Tetragonal PuAsTe from first principles

This crystal was derived from NpAsTe (P4/nmm) by replacing Np by Pu.

Our DFT code relaxed the cell in PBEsol, with our DFT code's soft PAW datasets, plane waves to 420 eV, Gaussian smearing of 0.1 eV. That geometry also served for the hybrid HSE06 (our DFT code).

Computing times, on virtual CPUs of a shared AMD EPYC server
Method | k-points | One run
PBEsol (our DFT code) | 10×10×5 | 1.8 min on 2 CPUs
r2SCAN (VASP) | 10×10×5 | not given
r2SCAN-L (VASP) | 10×10×5 | not given
HSE06 (our DFT code) | 8×8×4 | 8.1 min on 16 CPUs
One run is the wall time to compute the 6-atom cell from scratch, at fixed geometry with those k-points, plus any analysis of its bands, orbitals and charges, which differs between methods.

In compounds of U, Np and Pu the orbital moment opposes the spin and is usually the larger, so a spin moment doesn't compare with a measured moment. Several 5f metals to which DFT gives moments, such as δ-Pu and UAl2, really have no magnetic order. Spin-orbit coupling is strong in a 5f shell, and a method leaves it out unless its name or settings say otherwise. Spin-orbit coupling splits 5f bands by about 1 eV, so the gaps, masses and densities of states of a method without it are rough. Energies that count from Pu use its fcc form with parallel spins, and not the stable α phase. PBEsol: Without a Hubbard U, the 5f levels lie too near the Fermi level, and PBEsol's volumes for magnetic 5f compounds are typically 4 to 5% below the measured ones. HSE06: A partly filled 5f shell can settle in one of several states, which need not be the lowest, nor the same in every cell. HSE06 tends to make a metal's bands too wide and its moments too large, so a GGA is often nearer to measurement. The density of states is a broadened average over interpolated bands, and can be 20% or more from the value at the Fermi level itself. Bulk PuAsTe was computed with parallel spins. At its relaxed geometry under PBEsol, the lower of two antiparallel starts ends within 15 meV per magnetic atom, so the true order is left open.

The crystal is tetragonal (P4/nmm). Its primitive cell in extended XYZ format, in Å:
6
Lattice="0 4.0705 0 0 0 4.0705 8.6555 0 0" pbc="T T T"
As 0 0 0
As 0 2.035 2.035
Te 5.468 2.035 0
Te 3.188 0 2.035
Pu 6.466 0 2.035
Pu 2.189 2.035 0

At 0 K, the machine-learned potential SevenNet-l3i5 finds it unstable, with imaginary vibration in a supercell of 24 atoms (down to 29i cm⁻¹).

Formation energy (eV/atom): PBEsol gives −0.995
Spin moment per atom (μB): PBEsol gives 1.58, HSE06 gives 1.62
Volume per atom (Å³): PBEsol gives 23.90
Density of states at E_F (states/eV per atom): PBEsol gives 2.41, HSE06 gives 0.26

It has no band gap in PBEsol, and the states at the Fermi level are mainly Pu f. It has none in HSE06 either. The machine-learned potential SevenNet-l3i5 disagrees on the volume per atom, giving 26.50 Å³. r2SCAN in the program VASP disagrees on the volume per atom, giving 25.71 Å³.